Relaxed structures: Mo6C5

Biaxial strain was applied to Mo6C5 in the (001) plane. Positive strain is tensile. The atoms and the rest of the lattice relaxed, so that the only stress is the imposed one.

Mo6C5 (C2/m), relaxed in LAK (VASP):
{"group": "C2/m", "cell": {"a": 5.404, "b": 9.45, "c": 5.354, "beta": 109.87}, "sites": [["C", "2d", 0, 0.5, 0.5], ["C", "4g", 0, 0.334, 0], ["C", "4h", 0, 0.158, 0.5], ["Mo", "4i", 0.2242, 0.5, 0.2735], ["Mo", "8j", 0.2346, 0.3166, 0.7382]]}

Mo6C5 (C2/m), -0.8% biaxial strain in the (001) plane, relaxed in PBE (VASP):
{"group": "C2/m", "cell": {"a": 5.321, "b": 9.274, "c": 5.343, "beta": 109.44}, "sites": [["C", "2d", 0, 0.5, 0.5], ["C", "4g", 0, 0.3332, 0], ["C", "4h", 0, 0.159, 0.5], ["Mo", "4i", 0.2254, 0.5, 0.2648], ["Mo", "8j", 0.2378, 0.3206, 0.7395]]}

Mo6C5 (C2/m), -0.8% biaxial strain in the (001) plane, relaxed in LAK (VASP):
{"group": "C2/m", "cell": {"a": 5.361, "b": 9.373, "c": 5.373, "beta": 109.57}, "sites": [["C", "2d", 0, 0.5, 0.5], ["C", "4g", 0, 0.334, 0], ["C", "4h", 0, 0.1591, 0.5], ["Mo", "4i", 0.2256, 0.5, 0.2704], ["Mo", "8j", 0.2357, 0.3183, 0.7391]]}

Mo6C5 (C2/m), +0.8% biaxial strain in the (001) plane, relaxed in PBE (VASP):
{"group": "C2/m", "cell": {"a": 5.407, "b": 9.423, "c": 5.297, "beta": 109.98}, "sites": [["C", "2d", 0, 0.5, 0.5], ["C", "4g", 0, 0.3338, 0], ["C", "4h", 0, 0.1576, 0.5], ["Mo", "4i", 0.2249, 0.5, 0.2718], ["Mo", "8j", 0.2339, 0.3172, 0.7384]]}

Mo6C5 (C2/m), +0.8% biaxial strain in the (001) plane, relaxed in LAK (VASP):
{"group": "C2/m", "cell": {"a": 5.448, "b": 9.525, "c": 5.335, "beta": 110.24}, "sites": [["C", "2d", 0, 0.5, 0.5], ["C", "4g", 0, 0.3338, 0], ["C", "4h", 0, 0.157, 0.5], ["Mo", "4i", 0.2228, 0.5, 0.2769], ["Mo", "8j", 0.2335, 0.3149, 0.7373]]}

Mo6C5 (C2/m), +1.6% biaxial strain in the (001) plane, relaxed in PBE (VASP):
{"group": "C2/m", "cell": {"a": 5.45, "b": 9.498, "c": 5.279, "beta": 110.3}, "sites": [["C", "2d", 0, 0.5, 0.5], ["C", "4g", 0, 0.3339, 0], ["C", "4h", 0, 0.1566, 0.5], ["Mo", "4i", 0.224, 0.5, 0.2751], ["Mo", "8j", 0.2325, 0.3154, 0.7378]]}

Mo6C5 (C2/m), +1.6% biaxial strain in the (001) plane, relaxed in LAK (VASP):
{"group": "C2/m", "cell": {"a": 5.491, "b": 9.6, "c": 5.314, "beta": 110.53}, "sites": [["C", "2d", 0, 0.5, 0.5], ["C", "4g", 0, 0.3334, 0], ["C", "4h", 0, 0.1559, 0.5], ["Mo", "4i", 0.2223, 0.5, 0.2797], ["Mo", "8j", 0.2313, 0.3135, 0.7366]]}

Mo6C5 (C2/m), +1.6% biaxial strain in the (001) plane, other dimensions held, relaxed in PBE (VASP):
{"group": "C2/m", "cell": {"a": 5.45, "b": 9.498, "c": 5.329, "beta": 109.98}, "sites": [["C", "2d", 0, 0.5, 0.5], ["C", "4g", 0, 0.3338, 0], ["C", "4h", 0, 0.1567, 0.5], ["Mo", "4i", 0.223, 0.5, 0.2758], ["Mo", "8j", 0.2316, 0.3144, 0.7376]]}

Mo6C5 (C2/m), +1.6% biaxial strain in the (001) plane, other dimensions held, relaxed in LAK (VASP):
{"group": "C2/m", "cell": {"a": 5.491, "b": 9.6, "c": 5.364, "beta": 110.17}, "sites": [["C", "2d", 0, 0.5, 0.5], ["C", "4g", 0, 0.3333, 0], ["C", "4h", 0, 0.156, 0.5], ["Mo", "4i", 0.2216, 0.5, 0.2804], ["Mo", "8j", 0.2302, 0.3125, 0.7365]]}
